Relaxed structures: NaGe2N3

Films of NaGe2N3 with (110) faces were cut to different thicknesses. Each has the bulk's composition, and bare surfaces. Indices refer to the conventional cell of the ordered crystal (Cmc21). The in-plane lattice was held at the bulk's, and all atoms relaxed.

NaGe2N3 (Cmc21), relaxed in PBE:
{"group": "Cmc2_1", "cell": {"a": 9.961, "b": 5.85, "c": 5.19}, "sites": [["Ge", "8b", 0.1679, 0.1563, 0.9754], ["N", "4a", 0, 0.2592, 0.0466], ["N", "8b", 0.2082, 0.133, 0.6198], ["Na", "4a", 0, 0.3387, 0.505]]}

The (110) surface of NaGe2N3 (Cmc21), 10.1 Å film, relaxed in PBE:
24
Lattice="5.7759 0 0 0 5.19 0 0 0 21.4868" pbc="T T F"
Na 1.852 5.186 6.262
N 4.275 0.611 6.496
N 2.148 2.908 6.887
Ge 3.806 2.257 6.995
N 5.108 3.239 7.863
Ge 4.822 5.096 8.119
Ge 1.018 2.477 8.269
N 0.773 0.627 8.567
N 3.72 0.274 9.539
Ge 1.974 5.083 9.842
N 1.565 3.229 9.931
Na 3.939 2.666 10.023
Na 4.948 0.071 11.464
N 1.547 0.634 11.556
Ge 1.138 2.488 11.645
N 5.167 2.869 11.948
N 2.338 3.222 12.92
Ge 2.093 5.072 13.218
Ge 4.065 2.501 13.367
N 3.779 0.644 13.624
Ge 5.081 4.852 14.491
N 0.963 0.313 14.6
N 4.612 3.206 14.991
Na 1.259 2.591 15.224

The (110) surface of NaGe2N3 (Cmc21), 15.1 Å film, relaxed in PBE:
36
Lattice="5.7759 0 0 0 5.19 0 0 0 26.5311" pbc="T T F"
Na 1.858 5.181 6.254
N 4.263 0.6 6.52
N 2.152 2.91 6.875
Ge 3.808 2.255 6.996
N 5.111 3.232 7.863
Ge 4.834 5.09 8.139
Ge 1.022 2.47 8.251
N 0.798 0.616 8.54
N 3.754 0.242 9.584
Ge 1.989 5.078 9.827
N 1.556 3.224 9.914
Na 3.959 2.662 10.049
N 1.536 0.634 11.521
Na 4.935 0.039 11.6
Ge 1.137 2.479 11.617
N 5.183 2.858 12.001
N 2.353 3.237 12.86
Ge 2.047 5.077 13.183
Ge 4.027 2.482 13.348
N 3.721 0.642 13.671
N 0.89 0.263 14.53
Na 1.139 2.634 14.931
Ge 4.936 5.074 14.914
N 4.537 3.229 15.01
Na 2.115 0.067 16.482
N 4.517 0.629 16.617
Ge 4.085 2.483 16.704
N 2.319 2.837 16.947
N 5.275 3.211 17.991
Ge 5.052 5.065 18.28
Ge 1.239 2.495 18.392
N 0.963 0.637 18.668
Ge 2.266 4.85 19.535
N 3.921 0.315 19.656
N 1.81 3.195 20.011
Na 4.216 2.586 20.277
